Relaxed structures: LaGaO3

In LaGaO3, one Ga atom in 6 was replaced by Be or Sc. All runs used one cell of 30 atoms, in which the atoms and the lattice relaxed.

LaGaO3 (R-3c), relaxed in SG4 (VASP):
{"group": "R-3c", "cell": {"a": 5.522, "c": 13.271}, "sites": [["Ga", "6b", 0, 0, 0], ["La", "6a", 0, 0, 0.25], ["O", "18e", 0, 0.434, 0.75]]}

Be substituting for Ga in LaGaO3 (R-3c), 1 in 6, spin-polarized, relaxed in r2SCAN (VASP):
30
Lattice="-5.5386 -0.0054 0.0191 -2.774 -4.7227 -0.0674 -0.0465 0.2161 13.3848" pbc="T T T"
O -4.281 -0.877 0.87
La -5.589 -3.06 1.067
O -2.429 -2.971 1.134
O -1.478 -0.449 1.171
Ga -2.878 -1.438 2.189
La -2.851 -4.571 3.098
O -4.276 -2.417 3.1
O -5.99 -4.566 3.228
O -1.456 -1.954 3.521
Ga -5.564 -3.019 4.428
O -4.072 -4.038 5.227
La -2.769 -1.451 5.534
O -5.164 -1.522 5.654
O -6.847 -3.675 5.77
Ga -0.031 0.101 6.678
O -1.572 -0.787 7.554
La -5.567 -3.049 7.76
O -3.156 -3.04 7.769
O -4.327 -0.551 8.129
Ga -2.787 -1.478 8.937
O -6.762 -2.392 9.756
La -5.56 0.115 10.09
O -2.442 0.061 10.13
O -3.966 -2.233 10.364
Ga -5.576 -3.055 11.148
O -7.104 -3.913 12.049
O -5.841 -1.422 12.267
La -2.764 -1.463 12.379
O -4.232 -3.754 12.547
Be -5.329 -0.041 13.111

Be substituting for Ga in LaGaO3 (R-3c), 1 in 6, spin-polarized, relaxed in PBEsol (VASP):
30
Lattice="-5.5119 -0.0114 0.0144 -2.7658 -4.6906 -0.0631 -0.0347 0.1964 13.3445" pbc="T T T"
O -4.254 -0.886 0.865
La -5.553 -3.061 1.038
O -2.422 -2.998 1.111
O -1.443 -0.493 1.166
Ga -2.851 -1.454 2.178
La -2.837 -4.573 3.084
O -4.254 -2.439 3.066
O -5.969 -4.565 3.221
O -1.444 -1.969 3.514
Ga -5.527 -3.029 4.413
O -4.033 -4.051 5.185
La -2.742 -1.466 5.515
O -5.11 -1.541 5.639
O -6.801 -3.661 5.767
Ga -5.533 0.077 6.676
O -1.562 -0.807 7.513
La -5.543 -3.039 7.747
O -3.162 -3.024 7.74
O -4.306 -0.534 8.121
Ga -2.77 -1.47 8.906
O -6.738 -2.405 9.722
La -5.518 0.114 10.089
O -2.4 0.062 10.095
O -3.955 -2.183 10.331
Ga -5.543 -3.031 11.123
O -7.052 -3.907 12.031
O -5.839 -1.404 12.232
La -2.762 -1.438 12.346
O -4.186 -3.687 12.489
Be -5.368 -0.005 13.116

Sc substituting for Ga in LaGaO3 (R-3c), 1 in 6, relaxed in r2SCAN (VASP):
{"group": "P-3", "cell": {"a": 5.579, "c": 13.451}, "sites": [["Ga", "1b", 0, 0, 0.5], ["Ga", "2d", "1/3", "2/3", 0.3349], ["Ga", "2d", "1/3", "2/3", 0.8311], ["La", "2c", 0, 0, 0.2546], ["La", "2d", "1/3", "2/3", 0.0876], ["La", "2d", "1/3", "2/3", 0.5828], ["O", "6g", 0, 0.4327, 0.747], ["O", "6g", 0.0995, 0.758, 0.9128], ["O", "6g", 0.1013, 0.333, 0.4175], ["Sc", "1a", 0, 0, 0]]}

Sc substituting for Ga in LaGaO3 (R-3c), 1 in 6, relaxed in PBEsol (VASP):
{"group": "P-3", "cell": {"a": 5.562, "c": 13.361}, "sites": [["Ga", "1b", 0, 0, 0.5], ["Ga", "2d", "1/3", "2/3", 0.3347], ["Ga", "2d", "1/3", "2/3", 0.8314], ["La", "2c", 0, 0, 0.2545], ["La", "2d", "1/3", "2/3", 0.0872], ["La", "2d", "1/3", "2/3", 0.5829], ["O", "6g", 0.0001, 0.5701, 0.7472], ["O", "6g", 0.0972, 0.341, 0.9132], ["O", "6g", 0.0983, 0.7653, 0.4175], ["Sc", "1a", 0, 0, 0]]}

Sc substituting for Ga in LaGaO3 (R-3c), 1 in 6, relaxed in SG4 (VASP):
{"group": "P-3", "cell": {"a": 5.558, "c": 13.36}, "sites": [["Ga", "1b", 0, 0, 0.5], ["Ga", "2d", "1/3", "2/3", 0.3347], ["Ga", "2d", "1/3", "2/3", 0.8314], ["La", "2c", 0, 0, 0.2546], ["La", "2d", "1/3", "2/3", 0.0874], ["La", "2d", "1/3", "2/3", 0.583], ["O", "6g", 0.0001, 0.57, 0.7472], ["O", "6g", 0.0973, 0.3409, 0.9131], ["O", "6g", 0.0985, 0.7655, 0.4175], ["Sc", "1a", 0, 0, 0]]}
